Computed properties of K2YScTe4 (P2/m)

The starting structure is a calculated one from the Alexandria database (agm004816917).

Our DFT code relaxed the cell in HSE06, with our DFT code's soft PAW datasets, plane waves to 420 eV, Gaussian smearing of 0.02 eV. That geometry also served for rSCAN (GPAW). A copy was also relaxed with r2SCAN (our DFT code) and the machine-learned potential PET-MAD-S 1.6+D3(BJ).

Computing times, on virtual CPUs of a shared AMD EPYC server
Method | k-points | One run
HSE06 (our DFT code) | 3×6×3 | 80 s on 2 CPUs
r2SCAN (our DFT code) | 3×6×3 | 57 s on 1 CPU
rSCAN (GPAW) | 3×6×3 | not given
TASK (GPAW) | 3×6×3 | not given
RS-DDH (our DFT code) | 2×3×2 | 59 s on 1 CPU
PET-MAD-S 1.6+D3(BJ) | n/a | under 1 s on 1 CPU
One run is the wall time to compute the 8-atom cell from scratch, at fixed geometry with those k-points, plus any analysis of its bands, orbitals and charges, which differs between methods. One run of RS-DDH (our DFT code) leaves out the run for its permittivity.

Spin-orbit coupling is left out of the properties listed below, though the crystal holds Te.

The crystal is monoclinic (P2/m). Its primitive cell in POSCAR format:
K2YScTe4
1.0
7.6063 0 -0.0013
0 4.3902 0
-2.5326 0 8.1821
K Sc Y Te
2 1 1 4
Direct
0 0 0
0.5 0.5 0
0.5 0 0.5
0 0.5 0.5
0.2457 0 0.7055
0.7543 0 0.2945
0.277 0.5 0.3001
0.723 0.5 0.6999

K has 6 Te at 3.47 to 3.56 Å; Y has 6 Te at 3.08 Å; Sc has 6 Te at 2.98 Å.

Property | Method and value
Band gap (eV) | HSE06 gives 1.77, r2SCAN gives 1.34, rSCAN gives 1.31
Formation energy (eV/atom) | HSE06 gives −1.544, r2SCAN gives −1.581, PET-MAD-S 1.6+D3(BJ) gives −1.621
Volume per atom (Å³) | HSE06 gives 34.15, r2SCAN gives 34.20, PET-MAD-S 1.6+D3(BJ) gives 33.24
Bulk modulus (GPa) | PET-MAD-S 1.6+D3(BJ) gives 33
Harmonic-mean hole mass (m_e) | r2SCAN gives 0.34
Shear modulus (GPa) | PET-MAD-S 1.6+D3(BJ) gives 22

PBEsol+D3(BJ)-ATM in our DFT code disagrees on the band gap, giving 0.72 eV. Local-orbital LDA in the program SIESTA disagrees on the band gap, giving 0.74 eV.

At 0 K, HSE06 finds no imaginary vibration at the zone centre.